Relaxed structures: GeSi2

In GeSi2, every Ge atom was replaced by C or Sn. Each began in the structure of GeSi2, and the atoms and the lattice relaxed within its symmetry.

GeSi2 (P3m1), relaxed in PBEsol (VASP):
{"group": "P3m1", "cell": {"a": 3.893, "c": 19.061}, "sites": [["Ge", "1a", 0, 0, 0.123], ["Ge", "1b", "1/3", "2/3", 0.291], ["Ge", "1b", "1/3", "2/3", 0.4198], ["Ge", "1b", "1/3", "2/3", 0.7912], ["Si", "1a", 0, 0, 0.2488], ["Si", "1a", 0, 0, 0.6254], ["Si", "1a", 0, 0, 0.7487], ["Si", "1b", "1/3", "2/3", 0.9172], ["Si", "1c", "2/3", "1/3", 0.0804], ["Si", "1c", "2/3", "1/3", 0.462], ["Si", "1c", "2/3", "1/3", 0.5854], ["Si", "1c", "2/3", "1/3", 0.9571]]}

CSi2 (P3m1), relaxed in PBEsol (VASP):
{"group": "P3m1", "cell": {"a": 3.167, "c": 17.616}, "sites": [["C", "1a", 0, 0, 0.1484], ["C", "1b", "1/3", "2/3", 0.2926], ["C", "1b", "1/3", "2/3", 0.3842], ["C", "1b", "1/3", "2/3", 0.7975], ["Si", "1a", 0, 0, 0.2562], ["Si", "1a", 0, 0, 0.6308], ["Si", "1a", 0, 0, 0.7643], ["Si", "1b", "1/3", "2/3", 0.905], ["Si", "1c", "2/3", "1/3", 0.1149], ["Si", "1c", "2/3", "1/3", 0.4211], ["Si", "1c", "2/3", "1/3", 0.5538], ["Si", "1c", "2/3", "1/3", 0.9811]]}

SnSi2 (P3m1), relaxed in PBEsol (VASP):
{"group": "P3m1", "cell": {"a": 4.104, "c": 20.154}, "sites": [["Si", "1a", 0, 0, 0.244], ["Si", "1a", 0, 0, 0.627], ["Si", "1a", 0, 0, 0.7434], ["Si", "1b", "1/3", "2/3", 0.9188], ["Si", "1c", "2/3", "1/3", 0.0693], ["Si", "1c", "2/3", "1/3", 0.4762], ["Si", "1c", "2/3", "1/3", 0.5927], ["Si", "1c", "2/3", "1/3", 0.9529], ["Sn", "1a", 0, 0, 0.1157], ["Sn", "1b", "1/3", "2/3", 0.2902], ["Sn", "1b", "1/3", "2/3", 0.4298], ["Sn", "1b", "1/3", "2/3", 0.7899]]}

SnSi2 (P3m1), held on the lattice of GeSi2, relaxed in PBEsol (VASP):
{"group": "P3m1", "cell": {"a": 3.894, "c": 19.057}, "sites": [["Si", "1a", 0, 0, 0.2435], ["Si", "1a", 0, 0, 0.6254], ["Si", "1a", 0, 0, 0.7428], ["Si", "1b", "1/3", "2/3", 0.92], ["Si", "1c", "2/3", "1/3", 0.0674], ["Si", "1c", "2/3", "1/3", 0.4778], ["Si", "1c", "2/3", "1/3", 0.5953], ["Si", "1c", "2/3", "1/3", 0.9499], ["Sn", "1a", 0, 0, 0.1156], ["Sn", "1b", "1/3", "2/3", 0.2915], ["Sn", "1b", "1/3", "2/3", 0.4298], ["Sn", "1b", "1/3", "2/3", 0.791]]}
